Relaxed structures from a DFT study of Si on Mg's site in MgF2 (P42/mnm)

They can include metastable forms and reference structures, such as a clean host or a free molecule. Learned potentials proposed many of the starting structures, and made any amorphous part.

A periodic cell (F52Mg25Si, charge +2), relaxed in r2SCAN:
78
Lattice="9.2388 0 -3.0447 0 4.6194 -9.1341 4.6194 9.2388 0" pbc="T T T"
F 8.423 5.44 -10.918
Mg 6.86 7.003 -10.669
F 10.175 8.288 -10.679
F 10.175 12.948 -10.678
F 8.383 10.113 -10.641
Mg 11.508 11.511 -10.596
F 6.072 5.992 -9.173
F 10.618 5.987 -9.182
F 7.882 7.771 -9.17
F 12.477 12.486 -9.17
Mg 4.651 4.608 -9.14
F 1.213 5.82 -9.133
F 3.172 7.795 -9.141
Mg 4.595 9.24 -9.139
Mg 9.28 9.181 -9.123
F 6.023 10.646 -9.141
F 10.649 10.619 -9.095
F 7.845 12.45 -9.145
Mg 9.238 4.617 -9.046
F 5.443 13.04 -7.892
F 3.691 5.528 -7.654
F 5.536 3.702 -7.601
F 8.317 5.51 -7.591
Mg 6.932 6.93 -7.606
Mg 2.364 6.956 -7.566
F 5.521 8.325 -7.643
F 10.17 8.3 -7.594
F 8.369 10.103 -7.612
F 3.704 10.175 -7.636
F 12.966 10.172 -7.626
Mg 7.015 11.473 -7.639
Mg 11.554 11.551 -7.585
F 3.162 3.259 -6.142
Mg 4.602 4.642 -6.105
Mg 9.23 4.606 -6.058
F 6.01 6.028 -6.093
F 10.635 6.002 -6.11
F 7.853 7.83 -6.084
F 3.228 7.855 -6.069
Mg 9.263 9.214 -6.072
Mg 4.633 9.251 -6.118
F 5.994 10.692 -6.144
F 7.868 3.168 -6.035
F 10.698 10.601 -6.038
Mg 2.309 2.306 -4.594
F 0.897 3.686 -4.552
F 5.494 3.755 -4.566
F 3.693 5.557 -4.585
Mg 2.313 6.929 -4.567
Mg 6.931 6.928 -4.571
Mg 11.501 6.902 -4.613
F 5.546 8.349 -4.584
F 8.325 10.155 -4.577
Mg 6.85 2.383 -4.538
F 10.161 3.682 -4.542
F 8.343 5.534 -4.534
F 10.172 8.328 -4.526
F 8.417 0.827 -4.302
F 3.214 3.237 -3.084
Mg 4.584 4.674 -3.056
Mg 4.622 9.242 -3.129
Si 9.227 0.004 -3.048
F 1.387 1.371 -3.007
F 6.013 1.411 -3.034
F 7.84 3.215 -3.037
Mg 9.269 4.617 -3.039
F 5.98 6.087 -3.007
F 10.693 6.061 -3.037
F 3.247 7.867 -2.997
F 7.791 7.868 -3.005
F 12.651 8.021 -3.04
Mg 9.215 9.249 -3.039
Mg 2.356 2.347 -1.582
F 3.687 0.908 -1.5
F 5.482 3.743 -1.536
F 3.689 5.567 -1.5
Mg 7.007 6.852 -1.512
F 5.444 8.421 -1.247

A periodic cell (F52Mg25Si), relaxed in r2SCAN:
78
Lattice="9.2388 0 -3.0447 0 4.6194 -9.1341 4.6194 9.2388 0" pbc="T T T"
Mg 6.909 6.947 -10.645
F 10.166 8.329 -10.646
F 8.343 10.121 -10.644
Mg 11.509 11.517 -10.628
F 10.135 12.938 -10.638
F 8.317 5.56 -10.541
Mg 4.612 4.626 -9.13
Mg 9.243 4.624 -9.055
F 6.004 6.03 -9.127
F 10.646 6.041 -9.123
F 1.46 6.123 -9.134
F 7.833 7.843 -9.125
F 3.254 7.865 -9.136
Mg 9.249 9.213 -9.125
Mg 4.633 9.27 -9.142
F 10.63 10.622 -9.112
F 6.026 10.669 -9.137
F 7.832 12.463 -9.135
F 12.441 12.466 -9.126
Si 4.664 13.835 -9.132
F 5.527 3.712 -7.617
F 3.713 5.536 -7.602
F 8.323 5.534 -7.576
Mg 6.926 6.934 -7.607
Mg 2.352 6.966 -7.588
F 5.538 8.341 -7.629
F 10.156 8.321 -7.604
F 8.344 10.131 -7.617
F 3.712 10.158 -7.613
F 12.957 10.166 -7.65
Mg 6.973 11.525 -7.594
Mg 11.545 11.553 -7.609
F 0.997 3.654 -7.356
F 3.283 3.187 -6.069
F 7.826 3.232 -6.093
Mg 4.63 4.621 -6.089
Mg 9.238 4.609 -6.071
F 6.024 6.018 -6.094
F 10.635 6.006 -6.105
F 7.849 7.836 -6.093
F 3.239 7.858 -6.076
Mg 4.641 9.249 -6.111
Mg 9.243 9.235 -6.086
F 6.069 10.599 -6.075
F 10.629 10.644 -6.095
F 12.939 10.181 -4.686
Mg 2.332 2.308 -4.568
Mg 6.912 2.322 -4.575
F 5.539 3.717 -4.565
F 10.166 3.711 -4.567
F 3.72 5.539 -4.573
F 8.334 5.511 -4.563
Mg 2.32 6.932 -4.565
Mg 6.945 6.923 -4.574
Mg 11.516 6.898 -4.589
F 5.543 8.318 -4.613
F 10.152 8.322 -4.58
F 8.349 10.142 -4.555
F 0.922 3.7 -4.524
F 1.418 1.415 -3.054
F 3.249 3.234 -3.06
Mg 4.632 4.638 -3.054
F 6.065 5.978 -3.066
F 3.213 7.842 -3.051
F 7.904 7.797 -3.07
Mg 4.631 9.244 -3.124
F 6.04 1.388 -3.041
F 7.848 3.194 -3.042
Mg 9.239 4.594 -3.041
F 10.619 5.99 -3.042
F 12.336 7.786 -3.039
Mg 9.256 9.226 -3.044
F 5.623 8.272 -1.779
F 3.723 0.917 -1.531
Mg 2.354 2.345 -1.549
F 5.534 3.728 -1.527
F 3.714 5.54 -1.535
Mg 6.976 6.902 -1.546

A periodic cell (F52Mg25Si, charge +1, atomic moments summing to 0.7 μB), relaxed in r2SCAN:
78
Lattice="9.2388 0 -3.0447 0 4.6194 -9.1341 4.6194 9.2388 0" pbc="T T T"
F 8.436 5.439 -10.901
Mg 6.878 6.986 -10.668
F 10.164 8.324 -10.665
F 10.165 12.952 -10.661
F 8.348 10.137 -10.645
Mg 11.534 11.541 -10.615
F 6.074 5.984 -9.171
F 7.881 7.774 -9.169
Si 0.014 4.617 -9.129
Mg 4.631 4.604 -9.131
F 1.266 5.987 -9.133
F 10.603 6.044 -9.141
F 3.194 7.818 -9.137
Mg 9.252 9.224 -9.127
Mg 4.609 9.252 -9.144
F 10.649 10.63 -9.114
F 6.013 10.656 -9.14
F 7.831 12.464 -9.139
F 12.442 12.499 -9.127
Mg 9.277 4.588 -9.03
F 5.529 8.318 -7.654
F 5.537 3.705 -7.599
F 3.693 5.532 -7.635
F 8.329 5.508 -7.59
Mg 6.936 6.924 -7.613
Mg 11.547 6.944 -7.614
Mg 2.333 6.951 -7.582
F 10.156 8.329 -7.606
F 8.347 10.134 -7.613
F 3.716 10.18 -7.629
F 12.968 10.164 -7.634
Mg 6.958 11.528 -7.607
Mg 11.551 11.549 -7.596
F 0.94 3.681 -7.41
F 3.249 3.209 -6.084
Mg 4.61 4.634 -6.096
Mg 9.249 4.61 -6.054
F 6.025 6.011 -6.104
F 10.639 6.02 -6.098
F 7.859 7.826 -6.099
F 3.225 7.857 -6.087
Mg 4.639 9.242 -6.13
Mg 9.246 9.233 -6.082
F 6.049 10.612 -6.087
F 7.879 3.162 -6.041
F 10.703 10.604 -6.046
Mg 2.331 2.302 -4.576
F 5.515 3.733 -4.566
F 8.346 5.518 -4.555
F 3.698 5.553 -4.579
Mg 6.945 6.916 -4.579
Mg 11.532 6.93 -4.599
F 5.548 8.312 -4.634
F 10.174 8.339 -4.553
F 8.348 10.15 -4.556
Mg 6.878 2.363 -4.543
F 0.927 3.692 -4.505
F 10.164 3.701 -4.535
F 8.438 0.819 -4.316
Mg 4.663 9.211 -3.158
F 3.232 3.23 -3.054
Mg 4.603 4.657 -3.057
F 6.04 5.998 -3.061
F 7.872 7.815 -3.058
F 1.382 1.414 -3.036
F 6.038 1.395 -3.036
F 7.856 3.206 -3.038
Mg 9.26 4.642 -3.031
F 10.684 6.055 -3.04
F 3.204 7.889 -3.041
F 12.501 7.989 -3.041
Mg 9.231 9.232 -3.039
F 5.56 8.305 -1.727
Mg 2.338 2.33 -1.555
F 3.699 0.908 -1.509
F 5.501 3.731 -1.532
F 3.706 5.568 -1.517
Mg 6.953 6.909 -1.538

A periodic cell (F128Mg63Si, charge +2), relaxed in r2SCAN:
192
Lattice="-9.2388 -9.2388 0 9.2388 -9.2388 0 0 -9.2388 12.1788" pbc="T T T"
Si 9.236 -9.236 0.001
F -0.828 -17.651 1.254
F -8.423 -10.058 1.257
Mg -2.376 -16.101 1.508
F 0.895 -14.815 1.499
F -3.729 -14.748 1.518
F -5.52 -12.957 1.519
F -0.922 -12.969 1.52
F 3.713 -12.953 1.517
Mg -6.873 -11.604 1.507
Mg -2.313 -11.543 1.517
Mg 2.304 -11.543 1.518
F -3.739 -10.151 1.521
F 0.909 -10.147 1.51
F 5.575 -10.131 1.498
F -5.585 -8.333 1.496
F -0.921 -8.318 1.51
F 3.729 -8.315 1.52
Mg -2.317 -6.922 1.518
Mg 2.303 -6.922 1.516
F -3.725 -5.513 1.516
F 0.911 -5.496 1.52
F -0.908 -3.65 1.496
Mg 2.35 -16.121 1.58
Mg 6.877 -11.587 1.581
F -3.156 -17.112 3.005
F 1.363 -17.103 2.998
F -1.364 -15.323 3.005
Mg -0.003 -13.858 3.042
F -3.228 -12.457 3.032
F 1.406 -12.475 3.03
F -7.887 -12.38 3.003
F -6.097 -10.591 3.004
F -1.406 -10.635 3.032
F 3.237 -10.644 3.03
F 7.862 -10.601 2.999
Mg -4.633 -9.23 3.04
Mg -0.005 -9.232 3.021
Mg 4.618 -9.234 3.042
F -3.248 -7.821 3.031
F 1.396 -7.83 3.032
F -1.418 -5.989 3.031
F 3.219 -6.008 3.031
Mg -0.01 -4.605 3.04
Mg -0.005 -18.473 3.145
F 3.212 -15.254 3.08
Mg -4.624 -13.852 3.053
Mg 4.613 -13.854 3.063
F 6.013 -12.451 3.08
F -3.708 -14.769 4.55
F -5.542 -12.934 4.549
Mg -2.316 -11.543 4.548
F 0.909 -10.146 4.538
F -0.921 -8.318 4.538
Mg 2.305 -6.92 4.548
F 0.903 -19.384 4.587
F -0.917 -17.561 4.585
F 3.681 -17.571 4.557
Mg -2.317 -16.16 4.578
Mg 2.3 -16.167 4.596
F 0.895 -14.785 4.557
F 5.523 -14.763 4.573
F -0.923 -12.96 4.554
F 3.702 -12.943 4.573
F 8.331 -12.919 4.558
Mg -6.934 -11.545 4.576
Mg 2.306 -11.544 4.554
Mg 6.926 -11.539 4.597
F -3.734 -10.15 4.553
F 5.546 -10.132 4.556
F 3.722 -8.314 4.555
Mg -2.319 -6.92 4.555
F 0.913 -5.503 4.552
Mg -0.006 -9.231 6.034
F 1.391 -21.69 6.091
F -1.404 -19.866 6.101
F 3.212 -19.869 6.091
Mg -0.007 -18.471 6.139
Mg 4.613 -18.472 6.086
F -3.224 -17.075 6.091
F 1.388 -17.075 6.1
F -6.026 -15.251 6.071
F -1.401 -15.253 6.091
F 3.211 -15.252 6.103
Mg -4.625 -13.851 6.079
Mg -0.005 -13.851 6.087
Mg 4.612 -13.853 6.095
Mg 9.233 -13.852 6.087
F 1.391 -12.45 6.082
F 6.012 -12.452 6.103
F -3.226 -12.45 6.071
F -1.402 -10.626 6.074
F 3.214 -10.631 6.082
Mg 4.614 -9.233 6.087
F -3.224 -7.837 6.083
F 1.389 -7.835 6.073
F -1.402 -6.016 6.083
F -0.924 -22.201 7.62
Mg -2.317 -20.783 7.626
Mg 2.305 -20.783 7.619
F -3.734 -19.39 7.621
F 0.908 -19.387 7.635
F -5.558 -17.571 7.616
F -0.921 -17.557 7.636
F 3.721 -17.553 7.619
Mg -6.938 -16.166 7.576
Mg -2.318 -16.158 7.618
Mg 2.303 -16.161 7.625
Mg 6.922 -16.16 7.597
F -8.343 -14.786 7.617
F -3.714 -14.76 7.6
F 5.53 -14.77 7.624
F 0.912 -14.742 7.621
F -5.535 -12.941 7.601
F -0.907 -12.919 7.616
F 3.696 -12.936 7.625
Mg -2.312 -11.537 7.577
Mg 2.306 -11.544 7.596
F -3.693 -10.132 7.617
F 0.907 -10.142 7.585
F -0.916 -8.323 7.589
Mg -0.003 -9.235 9.027
Mg -0.002 -23.098 9.133
F -3.229 -21.697 9.142
F 1.407 -21.715 9.144
F -1.407 -19.875 9.142
F 3.236 -19.884 9.143
Mg -4.631 -18.468 9.133
Mg 4.617 -18.474 9.132
F -3.248 -17.059 9.143
F 1.395 -17.069 9.142
F -6.025 -15.253 9.093
F -1.418 -15.228 9.143
F 3.218 -15.249 9.142
Mg -4.624 -13.851 9.111
Mg 4.614 -13.853 9.121
Mg -0.01 -13.843 9.133
F -3.225 -12.449 9.093
Mg -0.006 -18.472 9.153
F -7.874 -17.103 9.176
F 6.083 -17.113 9.169
F 7.876 -15.325 9.17
F 1.351 -12.377 9.17
F -1.375 -10.602 9.177
F 3.143 -10.591 9.17
Mg -6.887 -16.119 10.592
Mg -2.361 -11.587 10.593
F 0.895 -24.055 10.676
F -0.922 -22.21 10.654
F 3.714 -22.191 10.657
Mg -2.313 -20.783 10.657
Mg 2.304 -20.782 10.656
F -3.739 -19.39 10.652
F 0.909 -19.386 10.664
F 5.575 -19.37 10.675
F -5.586 -17.573 10.677
F -0.921 -17.557 10.663
F 3.729 -17.554 10.653
Mg -2.317 -16.16 10.656
Mg 2.302 -16.162 10.657
Mg 6.863 -16.102 10.668
F -3.725 -14.751 10.658
F 0.911 -14.735 10.652
F 5.511 -14.749 10.656
F 3.718 -12.958 10.655
F -0.908 -12.89 10.677
Mg 2.366 -11.603 10.667
F 8.413 -17.653 10.924
F 0.815 -10.054 10.918
F 1.201 -26.503 12.178
F -1.393 -24.519 12.177
F 3.163 -24.541 12.176
Mg -0.004 -23.078 12.177
Mg 4.614 -23.091 12.176
F -3.229 -21.695 12.176
F 1.41 -21.713 12.176
F 6.061 -21.638 12.176
F -6.047 -19.864 12.177
F -1.409 -19.876 12.176
F 3.235 -19.887 12.176
F 8.024 -19.677 12.174
Mg -4.608 -18.474 12.176
Mg -0.006 -18.471 12.176
Mg 4.597 -18.471 12.176
F -3.245 -17.058 12.176
F 1.396 -17.065 12.176
F 6.039 -17.083 12.177
F -1.42 -15.232 12.177
F 3.217 -15.247 12.176
Mg -0.006 -13.866 12.176
Mg 4.615 -13.852 12.176
F 1.385 -12.428 12.176

A periodic cell (F128Mg63Si), relaxed in r2SCAN:
192
Lattice="-9.2388 -9.2388 0 9.2388 -9.2388 0 0 -9.2388 12.1788" pbc="T T T"
F 1.434 -16.976 0
F -1.392 -15.279 0.001
Mg 0.002 -13.863 0
Mg 4.615 -13.861 0
F -3.221 -12.463 0
F 1.397 -12.461 -0.001
F 7.714 -10.683 0.003
F -6.037 -10.631 0
F -1.401 -10.641 0
F 3.215 -10.642 0
Si -9.207 -9.262 0.001
Mg -4.627 -9.235 0
Mg -0.003 -9.239 0
Mg 4.617 -9.246 0
F 6.036 -7.853 0
F -3.226 -7.836 0
F 1.396 -7.839 0
F -6.006 -6.006 0
F -1.404 -6.012 0
F 3.22 -6.019 0
Mg -0.006 -4.607 0
Mg 4.623 -4.626 0
F -3.244 -3.243 0
F 1.391 -3.196 -0.001
Mg -2.328 -16.155 1.534
F -3.714 -14.769 1.522
F 0.914 -14.757 1.531
F -5.519 -12.961 1.518
F -0.916 -12.954 1.518
F 3.704 -12.951 1.528
Mg -6.901 -11.575 1.545
Mg 2.306 -11.55 1.522
Mg -2.313 -11.549 1.52
F 0.907 -10.15 1.516
F 5.507 -10.159 1.533
F -3.712 -10.149 1.517
F -5.534 -8.326 1.53
F -0.914 -8.327 1.516
F 3.708 -8.326 1.519
Mg -2.312 -6.926 1.52
Mg 2.306 -6.926 1.519
F -3.715 -5.53 1.528
F 0.908 -5.525 1.516
F -0.917 -3.705 1.53
F -0.925 -17.545 1.631
Mg 2.333 -16.136 1.552
Mg 6.888 -11.576 1.55
F -8.257 -10.206 1.778
Mg -0.006 -13.856 3.049
F -3.22 -12.461 3.041
F 1.395 -12.459 3.042
F -1.402 -10.64 3.038
F 3.214 -10.639 3.043
Mg -4.617 -9.242 3.048
Mg -0.003 -9.239 3.031
Mg 4.61 -9.238 3.049
F -3.222 -7.838 3.04
F 1.397 -7.838 3.037
F -1.401 -6.017 3.041
F 3.219 -6.02 3.041
Mg 0.001 -4.62 3.047
Mg -0.003 -18.477 3.131
F -3.235 -17.071 3.055
F 1.396 -17.058 3.063
F 3.225 -15.251 3.069
F -1.413 -15.247 3.056
Mg -4.621 -13.86 3.052
Mg 4.616 -13.859 3.052
F -7.808 -12.502 3.069
F 6.007 -12.468 3.07
F -5.972 -10.673 3.071
F 7.817 -10.636 3.06
F 0.909 -10.151 4.546
F -0.914 -8.326 4.547
F 0.914 -19.394 4.625
F -0.919 -17.562 4.614
F 3.705 -17.57 4.568
Mg -2.318 -16.165 4.577
Mg 2.306 -16.168 4.583
F -3.712 -14.768 4.57
F 0.905 -14.768 4.571
F 5.528 -14.77 4.569
F -5.525 -12.955 4.575
F -0.912 -12.945 4.569
F 3.706 -12.95 4.568
F 8.329 -12.944 4.568
Mg -6.924 -11.555 4.578
Mg 2.307 -11.551 4.564
Mg -2.313 -11.549 4.562
Mg 6.926 -11.546 4.582
F -3.701 -10.143 4.571
F 5.525 -10.147 4.57
F 3.703 -8.328 4.569
Mg -2.313 -6.928 4.562
Mg 2.307 -6.927 4.561
F 0.902 -5.538 4.569
F -1.402 -19.877 6.102
Mg -0.002 -18.478 6.125
Mg 4.617 -18.477 6.088
F -3.227 -17.074 6.097
F 1.396 -17.079 6.103
F 6.013 -17.074 6.082
F -6.02 -15.258 6.082
F -1.406 -15.254 6.096
F 3.219 -15.259 6.096
F 7.833 -15.253 6.082
Mg -4.62 -13.859 6.092
Mg -0.003 -13.858 6.091
Mg 4.618 -13.86 6.087
Mg 9.236 -13.858 6.088
F -7.838 -12.465 6.098
F -3.221 -12.459 6.084
F 1.4 -12.465 6.081
F 6.018 -12.46 6.095
F -6.015 -10.642 6.099
F -1.401 -10.637 6.077
F 3.224 -10.642 6.079
Mg -0.001 -9.239 6.054
Mg 4.617 -9.239 6.09
F 1.397 -7.839 6.075
F -0.912 -22.184 7.61
Mg -2.313 -20.788 7.617
Mg 2.308 -20.789 7.615
F -3.7 -19.382 7.608
F 0.909 -19.39 7.632
F -5.533 -17.57 7.611
F -0.914 -17.566 7.632
F 3.702 -17.568 7.61
Mg -6.931 -16.167 7.595
Mg -2.313 -16.166 7.617
Mg 2.307 -16.166 7.618
Mg 6.923 -16.164 7.601
F -8.333 -14.768 7.608
F -3.711 -14.769 7.61
F 0.902 -14.778 7.609
F 5.527 -14.769 7.608
F 3.714 -12.956 7.603
F -5.532 -12.949 7.61
F -0.91 -12.945 7.611
Mg 2.315 -11.555 7.6
Mg -2.312 -11.545 7.598
F 0.915 -10.154 7.553
F -3.714 -10.147 7.608
F -0.918 -8.322 7.565
Mg 0 -9.238 9.049
Mg -0.005 -23.095 9.129
F -3.22 -21.701 9.137
F 1.395 -21.698 9.136
F -1.401 -19.879 9.141
F 3.214 -19.878 9.136
Mg -4.616 -18.482 9.13
Mg -0.003 -18.478 9.147
Mg 4.611 -18.476 9.129
F -7.84 -17.058 9.115
F -3.222 -17.077 9.138
F 1.397 -17.077 9.141
F 6.004 -17.07 9.123
F -1.401 -15.256 9.138
F 3.22 -15.26 9.138
F -6.013 -15.249 9.11
F 7.825 -15.245 9.123
Mg -4.621 -13.857 9.127
Mg 0.002 -13.86 9.131
Mg 4.619 -13.86 9.126
F -3.231 -12.466 9.11
F 1.432 -12.504 9.109
F 3.27 -10.674 9.107
F -1.419 -10.636 9.12
F 0.987 -10.206 10.397
F 8.314 -17.541 10.543
F 0.915 -23.996 10.647
F 5.509 -19.397 10.645
F -5.533 -17.564 10.649
Mg 6.911 -16.155 10.644
Mg -6.905 -16.136 10.626
F -0.916 -12.944 10.649
Mg -2.348 -11.574 10.63
Mg 2.338 -11.575 10.633
F -0.916 -22.193 10.659
F 3.705 -22.189 10.651
Mg -2.313 -20.789 10.659
Mg 2.306 -20.79 10.657
F -3.712 -19.387 10.662
F 0.908 -19.389 10.662
F -0.914 -17.566 10.662
F 3.709 -17.565 10.66
Mg -2.312 -16.165 10.659
Mg 2.307 -16.166 10.659
F -3.714 -14.768 10.651
F 0.909 -14.764 10.663
F 5.526 -14.769 10.656
F 3.721 -12.961 10.66

A periodic cell (F128Mg63Si, charge +1, atomic moments summing to 0.7 μB), relaxed in r2SCAN:
192
Lattice="-9.2388 -9.2388 0 9.2388 -9.2388 0 0 -9.2388 12.1788" pbc="T T T"
Si -0.009 -18.467 0.001
F 1.25 -17.108 0
F -1.406 -15.269 -0.001
F 3.177 -15.282 -0.001
Mg -0.008 -13.834 -0.001
Mg 4.611 -13.847 -0.001
F 1.396 -12.456 -0.001
F -3.237 -12.448 -0.001
F 6.044 -12.412 -0.001
F -6.056 -10.618 0
F 3.217 -10.633 -0.001
Mg -4.636 -9.233 -0.001
Mg -0.011 -9.228 -0.001
Mg 4.594 -9.228 -0.001
F -3.249 -7.821 -0.001
F 1.393 -7.828 -0.001
F 6.03 -7.831 -0.001
F -1.418 -5.989 -0.001
F 3.207 -6.001 -0.001
Mg -0.007 -4.601 -0.001
F 1.379 -3.182 -0.001
F -0.826 -17.648 1.286
Mg -2.374 -16.103 1.512
F 0.896 -14.777 1.508
F -3.737 -14.741 1.511
F -0.931 -12.957 1.521
F -5.547 -12.932 1.523
F 3.705 -12.944 1.517
Mg -6.93 -11.548 1.539
Mg -2.324 -11.538 1.519
Mg 2.301 -11.539 1.519
F -3.73 -10.137 1.518
F 0.903 -10.142 1.511
F 5.539 -10.131 1.507
F -5.581 -8.327 1.515
F -0.926 -8.314 1.51
F 3.717 -8.307 1.521
Mg -2.324 -6.915 1.518
Mg 2.298 -6.913 1.519
F -3.727 -5.511 1.518
F 0.897 -5.509 1.518
F -0.913 -3.656 1.516
Mg 2.314 -16.137 1.562
Mg 6.898 -11.55 1.562
F -8.321 -10.161 1.721
F -3.171 -17.098 3.008
F 1.351 -17.051 3.045
F -1.377 -15.307 3.008
Mg -0.006 -13.852 3.044
Mg -4.641 -13.837 3.049
F -3.233 -12.452 3.036
F 1.395 -12.46 3.032
F -1.41 -10.631 3.033
F 3.222 -10.633 3.032
F 7.812 -10.588 3.046
Mg -4.633 -9.232 3.046
Mg -0.011 -9.228 3.021
Mg 4.613 -9.231 3.044
F -3.244 -7.823 3.033
F 1.391 -7.829 3.033
F -1.416 -5.995 3.034
F 3.213 -6.006 3.036
Mg -0.007 -4.606 3.047
F 3.208 -15.249 3.062
Mg 4.61 -13.849 3.053
F -7.833 -12.465 3.065
F 6.009 -12.445 3.061
F -6.013 -10.645 3.065
Mg 0.028 -18.504 3.169
F -3.709 -14.768 4.545
F 0.905 -10.143 4.532
F -0.924 -8.315 4.538
F 0.915 -19.393 4.645
F -0.914 -17.564 4.593
F 3.684 -17.56 4.562
Mg -2.315 -16.162 4.574
Mg 2.295 -16.154 4.591
F 0.893 -14.765 4.564
F 5.521 -14.76 4.566
F -0.929 -12.951 4.555
F -5.531 -12.946 4.575
F 3.704 -12.943 4.568
F 8.321 -12.923 4.563
Mg -6.923 -11.555 4.59
Mg -2.322 -11.54 4.554
Mg 2.305 -11.543 4.555
Mg 6.915 -11.534 4.591
F -3.716 -10.133 4.566
F 5.527 -10.131 4.564
F 3.714 -8.309 4.556
Mg -2.322 -6.917 4.557
Mg 2.301 -6.916 4.554
F 0.894 -5.523 4.566
Mg -0.008 -9.229 6.032
F 1.395 -21.699 6.106
F -1.409 -19.865 6.104
F 3.22 -19.872 6.105
Mg -0.01 -18.468 6.146
Mg 4.608 -18.465 6.087
F -3.228 -17.066 6.091
F 1.386 -17.068 6.104
F 6.01 -17.067 6.086
F -6.024 -15.25 6.078
F 3.213 -15.25 6.099
F 7.828 -15.25 6.086
F -1.411 -15.249 6.091
Mg -4.62 -13.856 6.085
Mg 4.618 -13.858 6.091
Mg -0.013 -13.846 6.09
Mg 9.227 -13.848 6.088
F -3.227 -12.451 6.078
F 1.394 -12.459 6.071
F 6.012 -12.453 6.098
F -1.409 -10.624 6.073
F 3.221 -10.633 6.071
Mg 4.609 -9.227 6.09
F 1.388 -7.83 6.073
F 0.917 -10.154 7.531
F -0.929 -22.192 7.621
Mg -2.322 -20.78 7.622
Mg 2.305 -20.782 7.621
F -3.716 -19.373 7.611
F 0.904 -19.383 7.644
F -5.554 -17.56 7.614
F -0.925 -17.554 7.64
F 3.712 -17.548 7.621
Mg -6.942 -16.153 7.586
Mg -2.322 -16.155 7.62
Mg 2.3 -16.155 7.623
Mg 6.924 -16.163 7.603
F -8.345 -14.766 7.613
F -3.717 -14.758 7.61
F 0.893 -14.761 7.611
F 5.53 -14.77 7.631
F -5.534 -12.942 7.609
F -0.918 -12.922 7.614
F 3.708 -12.947 7.602
Mg 2.317 -11.555 7.587
Mg -2.324 -11.532 7.586
F -3.713 -10.131 7.613
F -0.912 -8.324 7.585
Mg 0.029 -9.266 9.007
Mg -0.007 -23.092 9.133
F -3.232 -21.692 9.141
F 1.395 -21.7 9.145
F -1.409 -19.871 9.144
F 3.222 -19.872 9.145
Mg -4.632 -18.471 9.13
Mg 4.612 -18.469 9.133
F -7.887 -17.05 9.131
F -3.244 -17.061 9.143
F 1.391 -17.068 9.144
F -6.03 -15.247 9.115
F -1.417 -15.233 9.144
F 3.213 -15.245 9.141
Mg -4.628 -13.847 9.124
Mg -0.008 -13.844 9.13
Mg 4.599 -13.838 9.128
F 1.406 -12.465 9.112
F -3.228 -12.444 9.115
F -1.427 -10.586 9.132
F 3.227 -10.645 9.113
Mg -0.011 -18.468 9.155
F 6.068 -17.099 9.169
F 7.862 -15.308 9.169
F 0.921 -10.16 10.454
Mg -6.924 -16.136 10.615
Mg -2.34 -11.55 10.615
Mg 2.31 -11.549 10.638
F 0.895 -24.017 10.669
F -0.93 -22.197 10.656
F 3.706 -22.181 10.661
Mg -2.325 -20.777 10.658
Mg 2.301 -20.778 10.657
F -3.729 -19.376 10.659
F 0.903 -19.381 10.666
F 5.54 -19.37 10.669
F -5.581 -17.566 10.661
F -0.926 -17.552 10.666
F 3.717 -17.546 10.656
Mg -2.324 -16.154 10.659
Mg 2.297 -16.152 10.658
Mg 6.867 -16.105 10.665
F -3.726 -14.749 10.659
F 0.897 -14.747 10.659
F 5.504 -14.742 10.666
F -0.912 -12.895 10.661
F 3.693 -12.932 10.653
F 8.413 -17.648 10.894
F -1.41 -19.873 12.178
F 7.871 -19.723 12.177
Mg 4.583 -13.822 12.178

A periodic cell (F52Mg25Si, charge +2), relaxed in HSE06:
78
Lattice="9.2388 0 -3.0447 0 4.6194 -9.1341 4.6194 9.2388 0" pbc="T T T"
F 8.423 5.436 -10.933
Mg 6.853 7.008 -10.671
F 10.176 8.287 -10.679
F 10.176 12.95 -10.678
F 8.386 10.11 -10.642
Mg 11.506 11.512 -10.59
F 6.075 5.992 -9.176
F 10.618 5.988 -9.182
F 7.881 7.767 -9.174
F 12.479 12.484 -9.167
Mg 4.652 4.609 -9.14
Mg 9.239 4.617 -9.051
F 1.205 5.821 -9.135
F 3.167 7.791 -9.144
Mg 4.591 9.241 -9.139
Mg 9.281 9.178 -9.124
F 6.029 10.638 -9.14
F 10.652 10.618 -9.091
F 7.854 12.442 -9.144
F 5.442 13.038 -7.894
F 3.691 5.528 -7.654
F 5.537 3.706 -7.6
F 8.319 5.507 -7.595
Mg 6.931 6.929 -7.608
Mg 2.365 6.955 -7.565
F 5.518 8.326 -7.644
F 10.171 8.299 -7.593
F 8.372 10.098 -7.613
F 3.704 10.176 -7.634
F 12.967 10.171 -7.623
Mg 7.02 11.468 -7.642
Mg 11.552 11.552 -7.582
F 3.162 3.257 -6.145
Mg 4.601 4.645 -6.106
Mg 9.229 4.606 -6.059
F 6.012 6.03 -6.093
F 10.637 6.003 -6.11
F 7.851 7.828 -6.085
F 3.226 7.854 -6.068
Mg 9.263 9.213 -6.072
Mg 4.634 9.251 -6.119
F 5.995 10.693 -6.146
F 7.867 3.164 -6.032
F 10.701 10.601 -6.034
Mg 2.311 2.306 -4.596
F 0.896 3.686 -4.556
F 5.491 3.759 -4.565
F 3.692 5.559 -4.585
Mg 2.312 6.929 -4.567
Mg 6.932 6.928 -4.57
Mg 11.498 6.903 -4.613
F 5.544 8.351 -4.582
F 8.325 10.152 -4.578
Mg 6.843 2.389 -4.536
F 10.16 3.682 -4.544
F 8.345 5.532 -4.534
F 10.171 8.329 -4.525
F 8.419 0.821 -4.286
F 3.211 3.239 -3.087
Mg 4.582 4.68 -3.054
Mg 4.623 9.241 -3.126
F 1.384 1.373 -3.011
F 6.008 1.416 -3.034
F 7.834 3.22 -3.038
Mg 9.272 4.616 -3.04
F 5.982 6.09 -3.004
F 10.696 6.066 -3.035
F 3.245 7.869 -2.996
F 7.788 7.866 -3.002
F 12.658 8.036 -3.041
Mg 9.212 9.248 -3.038
Mg 2.357 2.346 -1.589
F 3.686 0.907 -1.5
F 5.477 3.747 -1.536
F 3.686 5.57 -1.5
Mg 7.011 6.849 -1.508
F 5.439 8.421 -1.244
Si 0.001 0 -0.001
